Relaxed structures: La6AlBi

In La6AlBi, one Al atom in 4 was replaced by Ga, In or Sn. All runs used one cell of 32 atoms, in which the atoms and the lattice relaxed.

La6AlBi (P4/mmm), relaxed in optPBE-vdW (VASP):
{"group": "P4/mmm", "cell": {"a": 5.054, "c": 10.105}, "sites": [["Al", "1c", 0.5, 0.5, 0], ["Bi", "1d", 0.5, 0.5, 0.5], ["La", "1a", 0, 0, 0], ["La", "1b", 0, 0, 0.5], ["La", "4i", 0, 0.5, 0.2429]]}

La6AlBi (P4/mmm), relaxed in r2SCAN+SOC (our DFT code):
{"group": "P4/mmm", "cell": {"a": 5.027, "c": 10.088}, "sites": [["Al", "1c", 0.5, 0.5, 0], ["Bi", "1d", 0.5, 0.5, 0.5], ["La", "1a", 0, 0, 0], ["La", "1b", 0, 0, 0.5], ["La", "4i", 0, 0.5, 0.2423]]}

La6AlBi (P4/mmm), relaxed in HSE06 (our DFT code):
{"group": "P4/mmm", "cell": {"a": 5.049, "c": 10.074}, "sites": [["Al", "1c", 0.5, 0.5, 0], ["Bi", "1d", 0.5, 0.5, 0.5], ["La", "1a", 0, 0, 0], ["La", "1b", 0, 0, 0.5], ["La", "4i", 0, 0.5, 0.2447]]}

Ga substituting for Al in La6AlBi (P4/mmm), 1 in 4, relaxed in r2SCAN (our DFT code):
{"group": "I4/mmm", "cell": {"a": 10.049, "c": 20.121}, "sites": [["Al", "2a", 0, 0, 0], ["Al", "4c", 0, 0.5, 0], ["Bi", "4d", 0, 0.5, 0.25], ["Bi", "4e", 0, 0, 0.2508], ["Ga", "2b", 0, 0, 0.5], ["La", "8f", 0.25, 0.25, 0.25], ["La", "8h", 0.2478, 0.2478, 0.5], ["La", "16n", 0, 0.2483, 0.1215], ["La", "16n", 0, 0.2501, 0.3796]]}

Ga substituting for Al in La6AlBi (P4/mmm), 1 in 4, relaxed in PBEsol (our DFT code):
{"group": "I4/mmm", "cell": {"a": 9.866, "c": 19.723}, "sites": [["Al", "2b", 0, 0, 0.5], ["Al", "4c", 0, 0.5, 0], ["Bi", "4d", 0, 0.5, 0.25], ["Bi", "4e", 0, 0, 0.2497], ["Ga", "2a", 0, 0, 0], ["La", "8f", 0.25, 0.25, 0.25], ["La", "8h", 0.2488, 0.2488, 0], ["La", "16n", 0, 0.2491, 0.1211], ["La", "16n", 0, 0.2492, 0.3781]]}

Ga substituting for Al in La6AlBi (P4/mmm), 1 in 4, relaxed in optPBE-vdW (VASP):
{"group": "I4/mmm", "cell": {"a": 10.102, "c": 20.172}, "sites": [["Al", "2a", 0, 0, 0], ["Al", "4c", 0, 0.5, 0], ["Bi", "4d", 0, 0.5, 0.25], ["Bi", "4e", 0, 0, 0.2503], ["Ga", "2b", 0, 0, 0.5], ["La", "8f", 0.25, 0.25, 0.25], ["La", "8h", 0.2497, 0.2497, 0.5], ["La", "16n", 0, 0.2495, 0.379], ["La", "16n", 0, 0.2497, 0.1215]]}

Ga substituting for Al in La6AlBi (P4/mmm), 1 in 4, relaxed in r2SCAN+SOC (our DFT code):
{"group": "I4/mmm", "cell": {"a": 10.045, "c": 20.138}, "sites": [["Al", "2a", 0, 0, 0], ["Al", "4c", 0, 0.5, 0], ["Bi", "4d", 0, 0.5, 0.25], ["Bi", "4e", 0, 0, 0.2507], ["Ga", "2b", 0, 0, 0.5], ["La", "8f", 0.25, 0.25, 0.25], ["La", "8h", 0.2483, 0.2483, 0.5], ["La", "16n", 0, 0.2485, 0.1213], ["La", "16n", 0, 0.2499, 0.3796]]}

Ga substituting for Al in La6AlBi (P4/mmm), 1 in 4, relaxed in HSE06 (our DFT code):
{"group": "I4/mmm", "cell": {"a": 10.089, "c": 20.12}, "sites": [["Al", "2b", 0, 0, 0.5], ["Al", "4c", 0, 0.5, 0], ["Bi", "4d", 0, 0.5, 0.25], ["Bi", "4e", 0, 0, 0.2493], ["Ga", "2a", 0, 0, 0], ["La", "8f", 0.25, 0.25, 0.25], ["La", "8h", 0.248, 0.248, 0], ["La", "16n", 0, 0.2482, 0.3774], ["La", "16n", 0, 0.2502, 0.1215]]}

In substituting for Al in La6AlBi (P4/mmm), 1 in 4, relaxed in r2SCAN (our DFT code):
{"group": "I4/mmm", "cell": {"a": 10.081, "c": 20.201}, "sites": [["Al", "2a", 0, 0, 0], ["Al", "4c", 0, 0.5, 0], ["Bi", "4d", 0, 0.5, 0.25], ["Bi", "4e", 0, 0, 0.2493], ["In", "2b", 0, 0, 0.5], ["La", "8f", 0.25, 0.25, 0.25], ["La", "8h", 0.2451, 0.2451, 0], ["La", "16n", 0, 0.2537, 0.3768], ["La", "16n", 0, 0.2551, 0.1209]]}

In substituting for Al in La6AlBi (P4/mmm), 1 in 4, relaxed in PBEsol (our DFT code):
{"group": "I4/mmm", "cell": {"a": 9.902, "c": 19.774}, "sites": [["Al", "2a", 0, 0, 0], ["Al", "4c", 0, 0.5, 0], ["Bi", "4d", 0, 0.5, 0.25], ["Bi", "4e", 0, 0, 0.2501], ["In", "2b", 0, 0, 0.5], ["La", "8f", 0.25, 0.25, 0.25], ["La", "8h", 0.2469, 0.2469, 0], ["La", "16n", 0, 0.2517, 0.122], ["La", "16n", 0, 0.2527, 0.3769]]}

In substituting for Al in La6AlBi (P4/mmm), 1 in 4, relaxed in optPBE-vdW (VASP):
{"group": "I4/mmm", "cell": {"a": 10.133, "c": 20.235}, "sites": [["Al", "2a", 0, 0, 0], ["Al", "4c", 0, 0.5, 0], ["Bi", "4d", 0, 0.5, 0.25], ["Bi", "4e", 0, 0, 0.2502], ["In", "2b", 0, 0, 0.5], ["La", "8f", 0.25, 0.25, 0.25], ["La", "8h", 0.2471, 0.2471, 0], ["La", "16n", 0, 0.2513, 0.1216], ["La", "16n", 0, 0.253, 0.3773]]}

In substituting for Al in La6AlBi (P4/mmm), 1 in 4, relaxed in r2SCAN+SOC (our DFT code):
{"group": "I4/mmm", "cell": {"a": 10.078, "c": 20.205}, "sites": [["Al", "2a", 0, 0, 0], ["Al", "4c", 0, 0.5, 0], ["Bi", "4d", 0, 0.5, 0.25], ["Bi", "4e", 0, 0, 0.2494], ["In", "2b", 0, 0, 0.5], ["La", "8f", 0.25, 0.25, 0.25], ["La", "8h", 0.2453, 0.2453, 0], ["La", "16n", 0, 0.2536, 0.377], ["La", "16n", 0, 0.2546, 0.1208]]}

In substituting for Al in La6AlBi (P4/mmm), 1 in 4, relaxed in HSE06 (our DFT code):
{"group": "I4/mmm", "cell": {"a": 10.117, "c": 20.202}, "sites": [["Al", "2a", 0, 0, 0], ["Al", "4c", 0, 0.5, 0], ["Bi", "4d", 0, 0.5, 0.25], ["Bi", "4e", 0, 0, 0.2492], ["In", "2b", 0, 0, 0.5], ["La", "8f", 0.25, 0.25, 0.25], ["La", "8h", 0.2454, 0.2454, 0], ["La", "16n", 0, 0.2531, 0.3758], ["La", "16n", 0, 0.2551, 0.1219]]}

Sn substituting for Al in La6AlBi (P4/mmm), 1 in 4, relaxed in r2SCAN (our DFT code):
{"group": "I4/mmm", "cell": {"a": 10.079, "c": 20.158}, "sites": [["Al", "2a", 0, 0, 0], ["Al", "4c", 0, 0.5, 0], ["Bi", "4d", 0, 0.5, 0.25], ["Bi", "4e", 0, 0, 0.2502], ["La", "8f", 0.25, 0.25, 0.25], ["La", "8h", 0.2485, 0.2485, 0], ["La", "16n", 0, 0.2513, 0.1216], ["La", "16n", 0, 0.2533, 0.3782], ["Sn", "2b", 0, 0, 0.5]]}

Sn substituting for Al in La6AlBi (P4/mmm), 1 in 4, relaxed in PBEsol (our DFT code):
{"group": "I4/mmm", "cell": {"a": 9.894, "c": 19.767}, "sites": [["Al", "2a", 0, 0, 0], ["Al", "4c", 0, 0.5, 0], ["Bi", "4d", 0, 0.5, 0.25], ["Bi", "4e", 0, 0, 0.2504], ["La", "8f", 0.25, 0.25, 0.25], ["La", "8h", 0.2496, 0.2496, 0], ["La", "16n", 0, 0.2491, 0.1225], ["La", "16n", 0, 0.2516, 0.3779], ["Sn", "2b", 0, 0, 0.5]]}

Sn substituting for Al in La6AlBi (P4/mmm), 1 in 4, relaxed in optPBE-vdW (VASP):
{"group": "I4/mmm", "cell": {"a": 10.127, "c": 20.207}, "sites": [["Al", "2a", 0, 0, 0], ["Al", "4c", 0, 0.5, 0], ["Bi", "4d", 0, 0.5, 0.25], ["Bi", "4e", 0, 0, 0.2503], ["La", "8f", 0.25, 0.25, 0.25], ["La", "8h", 0.2488, 0.2488, 0], ["La", "16n", 0, 0.2498, 0.1219], ["La", "16n", 0, 0.2518, 0.3781], ["Sn", "2b", 0, 0, 0.5]]}

Sn substituting for Al in La6AlBi (P4/mmm), 1 in 4, relaxed in r2SCAN+SOC (our DFT code):
{"group": "I4/mmm", "cell": {"a": 10.072, "c": 20.178}, "sites": [["Al", "2a", 0, 0, 0], ["Al", "4c", 0, 0.5, 0], ["Bi", "4d", 0, 0.5, 0.25], ["Bi", "4e", 0, 0, 0.2503], ["La", "8f", 0.25, 0.25, 0.25], ["La", "8h", 0.2485, 0.2485, 0], ["La", "16n", 0, 0.2512, 0.1215], ["La", "16n", 0, 0.2533, 0.3782], ["Sn", "2b", 0, 0, 0.5]]}

Sn substituting for Al in La6AlBi (P4/mmm), 1 in 4, relaxed in HSE06 (our DFT code):
{"group": "I4/mmm", "cell": {"a": 10.11, "c": 20.162}, "sites": [["Al", "2a", 0, 0, 0], ["Al", "4c", 0, 0.5, 0], ["Bi", "4d", 0, 0.5, 0.25], ["Bi", "4e", 0, 0, 0.2501], ["La", "8f", 0.25, 0.25, 0.25], ["La", "8h", 0.2493, 0.2493, 0], ["La", "16n", 0, 0.2513, 0.1225], ["La", "16n", 0, 0.2525, 0.3773], ["Sn", "2b", 0, 0, 0.5]]}
